Relaxed structures: PbHg3S4

In PbHg3S4, a fraction x of the Hg atoms was replaced by Zn. Every composition used one cell of 8 atoms with 3 of these sites, and the atoms and the lattice relaxed.

PbHg3S4 (I-42m), relaxed in r2SCAN:
{"group": "I-42m", "cell": {"a": 6.108, "c": 12.08}, "sites": [["Hg", "2a", 0, 0, 0], ["Hg", "4d", 0, 0.5, 0.25], ["Pb", "2b", 0, 0, 0.5], ["S", "8i", 0.231, 0.231, 0.1339]]}

PbZnHg2S4 (I-42m), relaxed in r2SCAN:
{"group": "I-42m", "cell": {"a": 6.118, "c": 11.135}, "sites": [["Hg", "4d", 0, 0.5, 0.25], ["Pb", "2b", 0, 0, 0.5], ["S", "8i", 0.2153, 0.2153, 0.1265], ["Zn", "2a", 0, 0, 0]]}

PbZnHg2S4 (I-42m), relaxed in PBEsol:
{"group": "I-42m", "cell": {"a": 6.043, "c": 11.144}, "sites": [["Hg", "4d", 0, 0.5, 0.25], ["Pb", "2b", 0, 0, 0.5], ["S", "8i", 0.2156, 0.2156, 0.1269], ["Zn", "2a", 0, 0, 0]]}

PbZn2HgS4 (I-42m), relaxed in PBEsol:
{"group": "I-42m", "cell": {"a": 5.655, "c": 11.951}, "sites": [["Hg", "2a", 0, 0, 0], ["Pb", "2b", 0, 0, 0.5], ["S", "8i", 0.23, 0.23, 0.1476], ["Zn", "4d", 0, 0.5, 0.25]]}

PbZn3S4 (I-42m), relaxed in PBEsol:
{"group": "I-42m", "cell": {"a": 5.699, "c": 11.002}, "sites": [["Pb", "2b", 0, 0, 0.5], ["S", "8i", 0.2144, 0.2144, 0.1416], ["Zn", "2a", 0, 0, 0], ["Zn", "4d", 0, 0.5, 0.25]]}
